Tetragonal BaSrCa2Ti4O12 from first principles

BaSrCa2Ti4O12 was modelled from BaCaZr2O6 (P4/mmm) by replacing Zr by Ti, then replacing 50% of the Ba by Sr in an ordered pattern.

The geometry is from PBE (420 eV cutoff) under symmetry constraints. Single-point runs followed with the hybrid r2SCANh. Values from the machine-learned potential SevenNet-0+D3(BJ) follow a separate relaxation.

Computing times, on virtual CPUs of a shared Intel Xeon (Granite Rapids) server
Method | k-points | One run
PBE | 4×4×4 | 29 s on 1 CPU
r2SCAN | 4×4×4 | 53 s on 1 CPU
r2SCANh | 2×2×2 | 2.6 min on 1 CPU
SevenNet-0+D3(BJ) | n/a | under 1 s on 1 CPU
One run is the wall time to compute the 20-atom cell from scratch, at fixed geometry with those k-points, plus any analysis of its bands, orbitals and charges, which differs between methods.

A machine-learned potential finds that this structure, once disturbed, distorts and gains at least 13 meV per atom.

The crystal is tetragonal (I4/mmm). Its primitive cell in extended XYZ format, in Å:
20
Lattice="0 0 -5.5623 -5.5623 0 0 2.7812 7.8539 2.7812" pbc="T T T"
O 1.376 5.816 1.405
O -1.376 5.816 -1.405
O -4.157 2.038 -4.187
O -1.405 2.038 -1.376
O 0 3.927 0
O -2.781 3.927 -2.781
O 0 0 0
O -2.781 0 -2.781
O 1.376 5.816 -1.405
O -1.376 5.816 1.405
O -4.157 2.038 -1.376
O -1.405 2.038 -4.187
Ca -2.781 3.86 0
Ca 0 3.994 -2.781
Ti 0 5.846 0
Ti -2.781 5.846 -2.781
Ti 0 2.008 0
Ti -2.781 2.008 -2.781
Sr -2.781 0 0
Ba 0 0 -2.781

At 0 K, PBE finds it unstable, with imaginary vibration at the zone centre (down to 159i cm⁻¹).

Band gap (eV): PBE gives 1.85, r2SCANh gives 3.01
Formation energy (eV/atom): PBE gives −3.095, SevenNet-0+D3(BJ) gives −3.226
Volume per atom (Å³): PBE gives 12.15, SevenNet-0+D3(BJ) gives 11.99
Harmonic-mean electron mass (m_e): PBE gives 0.584

In PBE the gap is nearly direct in this ordered cell; the valence edge is mainly O p; the conduction edge is mainly Ti d.